Relaxed structures: NiBrI

Biaxial strain was applied to NiBrI in the (0001) plane. Positive strain is tensile. The atoms and the rest of the lattice relaxed, so that the only stress is the imposed one.

NiBrI (R3m), +1.5% biaxial strain in the (0001) plane, spin-polarized, relaxed in rev-vdW-DF2 (VASP):
{"group": "R3m", "cell": {"a": 3.854, "c": 18.169}, "sites": [["Br", "3a", 0, 0, 0.2557], ["I", "3a", 0, 0, 0.7469], ["Ni", "3a", 0, 0, 0.9974]]}

NiBrI (R3m), +3% biaxial strain in the (0001) plane, spin-polarized, relaxed in rev-vdW-DF2 (VASP):
{"group": "R3m", "cell": {"a": 3.911, "c": 17.993}, "sites": [["Br", "3a", 0, 0, 0.7441], ["I", "3a", 0, 0, 0.2535], ["Ni", "3a", 0, 0, 0.0024]]}

NiBrI (R3m), +4.5% biaxial strain in the (0001) plane, spin-polarized, relaxed in rev-vdW-DF2 (VASP):
{"group": "R3m", "cell": {"a": 3.968, "c": 17.819}, "sites": [["Br", "3a", 0, 0, 0.2561], ["I", "3a", 0, 0, 0.7462], ["Ni", "3a", 0, 0, 0.9978]]}

NiBrI (R3m), +4.5% biaxial strain in the (0001) plane, other dimensions held, spin-polarized, relaxed in rev-vdW-DF2 (VASP):
{"group": "R3m", "cell": {"a": 3.968, "c": 18.346}, "sites": [["Br", "3a", 0, 0, 0.2578], ["I", "3a", 0, 0, 0.7444], ["Ni", "3a", 0, 0, 0.9978]]}
